Relaxed structures: IrAsTe

Films of IrAsTe with (100) faces were cut to different thicknesses. Each has the bulk's composition, and bare surfaces. Indices refer to the conventional cell of the ordered crystal (Pmn21). The in-plane lattice was held at the bulk's, and all atoms relaxed.

The (100) surface of IrAsTe (Pmn21), 5.9 Å film, relaxed in r2SCAN:
9
Lattice="5.0643 0 0 0 6.2112 0 0 0 16.9312" pbc="T T F"
Te 2.247 5.441 6.27
As 0.217 0.889 6.66
Ir 1.151 3.084 6.745
Te 2.798 2.333 8.466
As 4.921 4.007 8.466
Ir 3.875 6.188 8.466
Ir 1.151 3.084 10.186
As 0.217 0.889 10.271
Te 2.247 5.441 10.661

The (100) surface of IrAsTe (Pmn21), 5.9 Å film, relaxed in PBEsol:
9
Lattice="5.0195 0 0 0 6.1762 0 0 0 16.9312" pbc="T T F"
Te 2.249 5.406 6.286
As 0.21 0.884 6.672
Ir 1.136 3.074 6.738
Te 2.767 2.316 8.466
As 4.879 3.992 8.466
Ir 3.821 6.146 8.466
Ir 1.136 3.074 10.193
As 0.21 0.884 10.259
Te 2.249 5.406 10.645

The (100) surface of IrAsTe (Pmn21), 9.8 Å film, relaxed in r2SCAN:
15
Lattice="5.0643 0 0 0 6.2112 0 0 0 20.8625" pbc="T T F"
Te 2.271 5.456 6.274
As 0.213 0.926 6.613
Ir 1.162 3.121 6.773
Ir 3.89 6.189 8.445
Te 2.769 2.321 8.484
As 4.916 3.981 8.527
As 0.132 0.786 10.431
Ir 1.149 3.077 10.431
Te 2.293 5.446 10.431
As 4.916 3.981 12.335
Te 2.769 2.321 12.378
Ir 3.89 6.189 12.417
Ir 1.162 3.121 14.089
As 0.213 0.926 14.249
Te 2.271 5.456 14.588

The (100) surface of IrAsTe (Pmn21), 9.8 Å film, relaxed in PBEsol:
15
Lattice="5.0195 0 0 0 6.1762 0 0 0 20.8625" pbc="T T F"
Te 2.284 5.421 6.299
As 0.201 0.915 6.625
Ir 1.146 3.111 6.769
Te 2.739 2.308 8.489
As 4.874 3.963 8.531
Ir 3.849 6.154 8.456
As 0.118 0.789 10.431
Ir 1.136 3.052 10.431
Te 2.274 5.41 10.431
As 4.874 3.963 12.331
Te 2.739 2.308 12.374
Ir 3.849 6.154 12.407
Ir 1.146 3.111 14.094
As 0.201 0.915 14.237
Te 2.284 5.421 14.564

The (100) surface of IrAsTe (Pmn21), 13.8 Å film, relaxed in r2SCAN:
21
Lattice="5.0643 0 0 0 6.2112 0 0 0 24.7937" pbc="T T F"
Te 2.279 5.467 6.275
As 0.219 0.939 6.603
Ir 1.167 3.135 6.776
Ir 3.898 6.204 8.439
Te 2.772 2.337 8.489
As 4.92 3.988 8.534
As 0.14 0.802 10.43
Te 2.296 5.448 10.408
Ir 1.155 3.084 10.451
Te 2.747 2.325 12.397
As 4.891 3.924 12.397
Ir 3.879 6.182 12.397
Ir 1.155 3.084 14.343
As 0.14 0.802 14.364
Te 2.296 5.448 14.386
Te 2.772 2.337 16.305
As 4.92 3.988 16.259
Ir 3.898 6.204 16.355
Ir 1.167 3.135 18.017
As 0.219 0.939 18.19
Te 2.279 5.467 18.519

The (100) surface of IrAsTe (Pmn21), 13.8 Å film, relaxed in PBEsol:
21
Lattice="5.0195 0 0 0 6.1762 0 0 0 24.7937" pbc="T T F"
Te 2.281 5.428 6.299
As 0.222 0.938 6.644
Ir 1.154 3.128 6.776
Te 2.743 2.323 8.499
As 4.879 3.972 8.543
Ir 3.859 6.168 8.455
As 0.126 0.802 10.438
Te 2.278 5.411 10.413
Ir 1.141 3.06 10.451
Te 2.712 2.305 12.397
As 4.854 3.905 12.397
Ir 3.842 6.142 12.397
Ir 1.141 3.06 14.343
As 0.126 0.802 14.356
Te 2.278 5.411 14.381
Te 2.743 2.323 16.295
As 4.879 3.972 16.251
Ir 3.859 6.168 16.339
Ir 1.154 3.128 18.018
As 0.222 0.938 18.15
Te 2.281 5.428 18.495

The (100) surface of IrAsTe (Pmn21), 17.7 Å film, relaxed in r2SCAN:
27
Lattice="5.0643 0 0 0 6.2112 0 0 0 28.725" pbc="T T F"
Te 2.284 5.478 6.269
As 0.221 0.948 6.592
Ir 1.171 3.143 6.774
Ir 3.9 0 8.434
Te 2.774 2.344 8.485
As 4.926 3.998 8.532
As 0.143 0.81 10.425
Te 2.3 5.457 10.401
Ir 1.159 3.09 10.451
Te 2.747 2.334 12.399
As 4.894 3.924 12.402
Ir 3.882 6.187 12.389
As 0.144 0.81 14.362
Ir 1.157 3.08 14.362
Te 2.297 5.442 14.362
Te 2.747 2.334 16.326
As 4.894 3.924 16.323
Ir 3.882 6.187 16.336
As 0.143 0.81 18.3
Ir 1.159 3.09 18.274
Te 2.3 5.457 18.324
Te 2.774 2.344 20.24
As 4.926 3.998 20.193
Ir 3.9 0 20.291
Ir 1.171 3.143 21.951
As 0.221 0.948 22.133
Te 2.284 5.478 22.456

The (100) surface of IrAsTe (Pmn21), 17.7 Å film, relaxed in PBEsol:
27
Lattice="5.0195 0 0 0 6.1762 0 0 0 28.725" pbc="T T F"
Te 2.281 5.444 6.3
As 0.222 0.946 6.637
Ir 1.159 3.137 6.779
Ir 3.863 0 8.457
Te 2.745 2.329 8.499
As 4.887 3.983 8.546
As 0.131 0.812 10.438
Te 2.283 5.419 10.412
Ir 1.146 3.068 10.458
Te 2.715 2.313 12.403
As 4.86 3.906 12.408
Ir 3.847 6.147 12.396
As 0.13 0.809 14.362
Ir 1.144 3.058 14.362
Te 2.282 5.403 14.362
Te 2.715 2.313 16.322
As 4.86 3.906 16.317
Ir 3.847 6.147 16.329
As 0.131 0.812 18.287
Ir 1.146 3.068 18.267
Te 2.283 5.419 18.313
Te 2.745 2.329 20.226
As 4.887 3.983 20.179
Ir 3.863 0 20.268
Ir 1.159 3.137 21.946
As 0.222 0.946 22.088
Te 2.281 5.444 22.425
